Crystal record: Ga2TeSe (P63mc)

The starting structure is that of GaSe (P6_3/mmc), with half of the Se replaced by Te in one ordered arrangement.

GPAW relaxed the cell in PBE+D3(BJ), with GPAW's PBE PAW data sets, plane waves to 450 eV, Gaussian smearing of 0.02 eV, D3(BJ) dispersion. That geometry also served for the hybrid HSE06@PBE (GPAW). A copy was also relaxed with the machine-learned potential PET-OMat-S+D3(BJ).

Computing times, on virtual CPUs of a shared server
Method | k-points | One run
PBE+D3(BJ) (GPAW) | 7×7×2 | 40 s on 2 CPUs
r2SCAN+D3(BJ) (GPAW) | 7×7×2 | 71 s on 2 CPUs
HSE06@PBE (GPAW) | 4×4×1 | 27 s on 2 CPUs
PET-OMat-S+D3(BJ) | n/a | under 1 s on 1 CPU
One run is the wall time to compute the 8-atom cell from scratch, at fixed geometry with those k-points, plus any analysis of its bands, orbitals and charges, which differs between methods.

Spin-orbit coupling is left out of the properties listed below, though the crystal holds Te.

{"space_group": "P63mc (No. 186)", "abc_angstrom": [3.935, 3.935, 16.285], "angles": [90, 90, 120], "sites": [["Ga", "2b", 0.6667, 0.3333, 0.3286], ["Ga", "2b", 0.6667, 0.3333, 0.1783], ["Se", "2b", 0.3333, 0.6667, 0.3972], ["Te", "2b", 0.3333, 0.6667, 0.0959]]}

At 0 K, PBE+D3(BJ) finds no imaginary vibration at the zone centre, though local-orbital LDA in the program CP2K finds a vibration that is very soft or unstable.

Band gap (eV): PBE+D3(BJ) gives 0.36, HSE06@PBE gives 0.87
Formation energy (eV/atom): PBE+D3(BJ) gives −0.414, PET-OMat-S+D3(BJ) gives −0.408
Volume per atom (Å³): PBE+D3(BJ) gives 27.30, PET-OMat-S+D3(BJ) gives 27.25
Bulk modulus (GPa): PBE+D3(BJ) gives 29, PET-OMat-S+D3(BJ) gives 28
Harmonic-mean electron mass (m_e): PBE+D3(BJ) gives 0.085
Harmonic-mean hole mass (m_e): PBE+D3(BJ) gives 0.15

In PBE+D3(BJ) the gap is direct; the valence edge is mainly Se p and Te p; the conduction edge is mainly Ga s and Ga p.